Trigonal Sn2V2STe7 from first principles

This crystal was derived from Mo2V2STe7 (P3m1; itself made from MoTe2 by substitution) by replacing Mo by Sn.

The geometry is from r2SCAN+D3(BJ) (VASP, 500 eV cutoff) under symmetry constraints. Single-point runs followed with v2-sregTM (VASP). Values from rev-vdW-DF2 (VASP) follow a separate relaxation.

Computing times, on virtual CPUs of a shared AMD EPYC server
Method | k-points | One run
r2SCAN+D3(BJ) (VASP) | 11×11×1 | not given
r2SCAN+D3(BJ) (GPAW) | 11×11×1 | 9.1 min on 8 CPUs
rev-vdW-DF2 (VASP) | 11×11×1 | not given
v2-sregTM (VASP) | 11×11×1 | not given
PBEsol+DMFT (w2dynamics) | 10×10×1 | not given
One run is the wall time to compute the 12-atom cell from scratch, at fixed geometry with those k-points, plus any analysis of its bands, orbitals and charges, which differs between methods. DMFT's k-points and times are for primitive cells, which can have fewer atoms, and one run covers its bands and all the iterations of its loop.

r2SCAN+D3(BJ) tends to overstate a metal's moments. The formation energy's elemental references include the S8 molecule. v2-sregTM is a simplified and regularised form of Tao and Mo's meta-GGA. The density of states is a broadened average over interpolated bands, and can be 20% or more from the value at the Fermi level itself. The spins were started parallel, and another order may lie lower.

Method | Formation energy (eV/atom) | Spin moment per atom (μB) | Volume per atom (Å³) | Density of states within 0.4 eV of E_F (states/eV per atom)
r2SCAN+D3(BJ) | −0.182 | 0.17 | 27.29 | 0.50
rev-vdW-DF2 | −0.168 | 0.12 | 26.57 | 0.68
v2-sregTM | n/a | 0.17 | n/a | 0.56

It has no band gap in r2SCAN+D3(BJ), and the states at the Fermi level are mainly Te p and V d. The hybrid HSE06+D3(BJ) in the program VASP has no result, as it failed a test of convergence. Dynamical mean-field theory (PBEsol+DMFT in w2dynamics; U = 4.9 eV and J = 0.64 eV on V d; a static U of 3 eV on S p and 2 eV on Te p) describes the paramagnet at 600 K. Such results depend on U and J, and some true Mott insulators stay metals. The paramagnet is a metal whose quasiparticles are damped, so its mass enhancement is rough. It has a mass enhancement of 1.5 and unscreened d moments of up to 0.8 μB.

The crystal is trigonal (P3m1). Its primitive cell in POSCAR format:
Sn2V2STe7
1.0
0 3.132 1.8083
0 -3.132 1.8083
28.9101 0 0
S V Sn Te
1 2 2 7
Direct
0 0 0.1811
0.6667 0.3333 0.1385
0.6667 0.3333 0.6231
0 0 0.3656
0 0 0.8792
0.6667 0.3333 0.2903
0 0 0.0755
0.6667 0.3333 0.4421
0.6667 0.3333 0.8029
0 0 0.5634
0 0 0.6828
0.6667 0.3333 0.9555